Relaxed structures: CdP2

Films of CdP2 with (010) faces were cut to different thicknesses. Each has the bulk's composition, and bare surfaces. The in-plane lattice was held at the bulk's, and all atoms relaxed.

The (010) surface of CdP2 (Pna21), 5.5 Å film, relaxed in r2SCAN (VASP):
12
Lattice="5.1933 0 0 0 9.936 0 0 0 18.2043" pbc="T T F"
P 4.338 9.284 7.144
P 2.765 0.809 7.605
Cd 2.397 7.55 7.62
Cd 3.63 3.163 7.902
P 2.044 5.188 8.603
P 0.434 8.783 8.905
P 0.434 3.815 9.299
P 2.044 0.22 9.601
Cd 3.63 8.131 10.302
Cd 2.397 2.582 10.584
P 2.765 5.777 10.6
P 4.338 4.316 11.06

The (010) surface of CdP2 (Pna21), 5.5 Å film, relaxed in PBE (GPAW):
12
Lattice="5.2467 0 0 0 9.9866 0 0 0 18.2043" pbc="T T F"
P 4.378 9.335 7.11
P 2.775 0.814 7.568
Cd 2.425 7.594 7.61
Cd 3.674 3.168 7.908
P 2.077 5.215 8.603
P 0.439 8.827 8.891
P 0.439 3.834 9.313
P 2.077 0.222 9.601
Cd 3.674 8.162 10.296
Cd 2.425 2.6 10.595
P 2.775 5.807 10.636
P 4.378 4.342 11.095

The (010) surface of CdP2 (Pna21), 8.2 Å film, relaxed in r2SCAN (VASP):
18
Lattice="5.1933 0 0 0 9.936 0 0 0 20.943" pbc="T T F"
P 4.183 9.031 6.618
P 2.916 0.789 7.295
Cd 2.456 7.183 7.528
P 0.302 8.4 8.281
Cd 3.825 2.792 8.663
P 1.815 9.852 8.969
P 2.33 4.975 9.165
P 0.585 3.91 10.081
Cd 3.701 8.439 10.159
Cd 1.105 1.497 10.784
P 3.181 6.026 10.862
P 4.927 4.961 11.778
P 4.411 0.084 11.974
Cd 1.228 7.144 12.28
P 2.899 1.536 12.662
Cd 5.053 2.753 13.415
P 0.32 9.147 13.648
P 1.586 0.905 14.325

The (010) surface of CdP2 (Pna21), 8.2 Å film, relaxed in PBE (GPAW):
18
Lattice="5.2467 0 0 0 9.9866 0 0 0 20.943" pbc="T T F"
P 4.229 9.098 6.587
P 2.938 0.818 7.259
Cd 2.484 7.248 7.502
P 0.311 8.452 8.264
Cd 3.852 2.836 8.629
P 1.851 9.911 8.966
P 2.347 5.015 9.147
P 0.58 3.921 10.068
Cd 3.749 8.48 10.148
Cd 1.126 1.507 10.795
P 3.203 6.066 10.875
P 4.97 4.972 11.796
P 4.474 0.075 11.977
Cd 1.229 7.151 12.314
P 2.934 1.534 12.679
Cd 5.107 2.738 13.441
P 0.315 9.169 13.684
P 1.606 0.889 14.356

The (010) surface of CdP2 (Pna21), 11.0 Å film, relaxed in r2SCAN (VASP):
24
Lattice="5.1933 0 0 0 9.936 0 0 0 23.6817" pbc="T T F"
P 4.293 9.172 6.783
P 2.927 0.893 7.329
Cd 2.481 7.389 7.566
Cd 3.817 2.929 8.529
P 0.41 8.626 8.498
P 2.169 5.005 8.938
P 1.896 0.203 9.136
P 0.533 3.852 10.004
Cd 3.735 8.658 10.272
P 3.027 6.189 10.542
Cd 1.266 1.649 11.207
P 4.659 5.051 11.45
P 4.659 0.083 12.232
Cd 1.266 6.617 12.475
P 3.027 1.221 13.14
Cd 3.735 3.69 13.41
P 0.533 8.82 13.678
P 1.896 5.171 14.546
P 2.169 0.037 14.744
P 0.41 3.658 15.184
Cd 3.817 7.897 15.152
Cd 2.481 2.421 16.116
P 2.927 5.861 16.353
P 4.293 4.204 16.898

The (010) surface of CdP2 (Pna21), 11.0 Å film, relaxed in PBE (GPAW):
24
Lattice="5.2467 0 0 0 9.9866 0 0 0 23.6817" pbc="T T F"
P 4.333 9.236 6.728
P 2.945 0.915 7.283
Cd 2.513 7.437 7.527
Cd 3.837 2.966 8.498
P 0.414 8.665 8.451
P 2.197 5.049 8.927
P 1.934 0.187 9.116
P 0.53 3.863 9.982
Cd 3.791 8.679 10.24
P 3.054 6.221 10.574
Cd 1.272 1.642 11.18
P 4.715 5.061 11.472
P 4.715 0.067 12.21
Cd 1.272 6.636 12.502
P 3.054 1.227 13.108
Cd 3.791 3.686 13.442
P 0.53 8.856 13.7
P 1.934 5.18 14.566
P 2.197 0.056 14.755
P 0.414 3.671 15.231
Cd 3.837 7.96 15.183
Cd 2.513 2.444 16.154
P 2.945 5.908 16.399
P 4.333 4.242 16.954
